Relaxed structures: Rb2PbZnF6

In Rb2PbZnF6, one F atom in 24 was replaced by O, Cl or Br. All runs used one cell of 40 atoms, in which the atoms and the lattice relaxed.

O substituting for F in Rb2PbZnF6 (Fm-3m), 1 in 24, spin-polarized, relaxed in r2SCAN (VASP):
{"group": "P4mm", "cell": {"a": 8.84, "c": 8.796}, "sites": [["F", "1a", 0, 0, 0.2717], ["F", "1a", 0, 0, 0.7298], ["F", "1b", 0.5, 0.5, 0.259], ["F", "2c", 0, 0.5, 0.2291], ["F", "2c", 0, 0.5, 0.7729], ["F", "4e", 0, 0.2298, 0.5015], ["F", "4e", 0, 0.272, 0.9994], ["F", "4f", 0.2339, 0.5, 0.0059], ["F", "4f", 0.2722, 0.5, 0.494], ["O", "1b", 0.5, 0.5, 0.7414], ["Pb", "1a", 0, 0, 0.0019], ["Pb", "1b", 0.5, 0.5, 0.982], ["Pb", "2c", 0, 0.5, 0.4999], ["Rb", "4d", 0.2496, 0.2496, 0.7488], ["Rb", "4d", 0.255, 0.255, 0.2495], ["Zn", "1a", 0, 0, 0.4999], ["Zn", "1b", 0.5, 0.5, 0.5134], ["Zn", "2c", 0, 0.5, 0.0006]]}

Cl substituting for F in Rb2PbZnF6 (Fm-3m), 1 in 24, relaxed in r2SCAN (VASP):
{"group": "P4mm", "cell": {"a": 8.838, "c": 9.186}, "sites": [["Cl", "1b", 0.5, 0.5, 0.7069], ["F", "1a", 0, 0, 0.2846], ["F", "1a", 0, 0, 0.7484], ["F", "1b", 0.5, 0.5, 0.2506], ["F", "2c", 0, 0.5, 0.2352], ["F", "2c", 0, 0.5, 0.7777], ["F", "4e", 0, 0.2276, 0.5177], ["F", "4e", 0, 0.2701, 0.0022], ["F", "4f", 0.2274, 0.5, 0.0097], ["F", "4f", 0.2667, 0.5, 0.4529], ["Pb", "1a", 0, 0, 0.0181], ["Pb", "1b", 0.5, 0.5, 0.0057], ["Pb", "2c", 0, 0.5, 0.5002], ["Rb", "4d", 0.2352, 0.2352, 0.7625], ["Rb", "4d", 0.2505, 0.2505, 0.2489], ["Zn", "1a", 0, 0, 0.5108], ["Zn", "1b", 0.5, 0.5, 0.4616], ["Zn", "2c", 0, 0.5, 0.0055]]}

Cl substituting for F in Rb2PbZnF6 (Fm-3m), 1 in 24, relaxed in PBEsol (VASP):
{"group": "P4mm", "cell": {"a": 8.825, "c": 9.163}, "sites": [["Cl", "1b", 0.5, 0.5, 0.7074], ["F", "1a", 0, 0, 0.2858], ["F", "1a", 0, 0, 0.7519], ["F", "1b", 0.5, 0.5, 0.2503], ["F", "2c", 0, 0.5, 0.2344], ["F", "2c", 0, 0.5, 0.775], ["F", "4e", 0, 0.2284, 0.521], ["F", "4e", 0, 0.2693, 0.0005], ["F", "4f", 0.2282, 0.5, 0.0088], ["F", "4f", 0.266, 0.5, 0.453], ["Pb", "1a", 0, 0, 0.019], ["Pb", "1b", 0.5, 0.5, 0.0048], ["Pb", "2c", 0, 0.5, 0.4999], ["Rb", "4d", 0.2348, 0.2348, 0.7627], ["Rb", "4d", 0.2518, 0.2518, 0.2489], ["Zn", "1a", 0, 0, 0.5122], ["Zn", "1b", 0.5, 0.5, 0.4627], ["Zn", "2c", 0, 0.5, 0.0039]]}

Br substituting for F in Rb2PbZnF6 (Fm-3m), 1 in 24, relaxed in r2SCAN (VASP):
{"group": "P4mm", "cell": {"a": 8.816, "c": 9.35}, "sites": [["Br", "1b", 0.5, 0.5, 0.6996], ["F", "1a", 0, 0, 0.2921], ["F", "1a", 0, 0, 0.7635], ["F", "1b", 0.5, 0.5, 0.242], ["F", "2c", 0, 0.5, 0.2366], ["F", "2c", 0, 0.5, 0.7802], ["F", "4e", 0, 0.227, 0.5272], ["F", "4e", 0, 0.2698, 0.0033], ["F", "4f", 0.2269, 0.5, 0.0136], ["F", "4f", 0.2652, 0.5, 0.4395], ["Pb", "1a", 0, 0, 0.025], ["Pb", "1b", 0.5, 0.5, 0.0034], ["Pb", "2c", 0, 0.5, 0.4973], ["Rb", "4d", 0.2299, 0.2299, 0.7669], ["Rb", "4d", 0.2514, 0.2514, 0.2439], ["Zn", "1a", 0, 0, 0.512], ["Zn", "1b", 0.5, 0.5, 0.4476], ["Zn", "2c", 0, 0.5, 0.0044]]}

Br substituting for F in Rb2PbZnF6 (Fm-3m), 1 in 24, relaxed in PBEsol (VASP):
{"group": "P4mm", "cell": {"a": 8.801, "c": 9.326}, "sites": [["Br", "1b", 0.5, 0.5, 0.7009], ["F", "1a", 0, 0, 0.2926], ["F", "1a", 0, 0, 0.7666], ["F", "1b", 0.5, 0.5, 0.2425], ["F", "2c", 0, 0.5, 0.2358], ["F", "2c", 0, 0.5, 0.7775], ["F", "4e", 0, 0.2277, 0.5304], ["F", "4e", 0, 0.2691, 0.002], ["F", "4f", 0.2278, 0.5, 0.0124], ["F", "4f", 0.2645, 0.5, 0.4402], ["Pb", "1a", 0, 0, 0.0253], ["Pb", "1b", 0.5, 0.5, 0.0028], ["Pb", "2c", 0, 0.5, 0.4975], ["Rb", "4d", 0.2296, 0.2296, 0.7664], ["Rb", "4d", 0.253, 0.253, 0.2432], ["Zn", "1a", 0, 0, 0.5123], ["Zn", "1b", 0.5, 0.5, 0.4494], ["Zn", "2c", 0, 0.5, 0.0036]]}
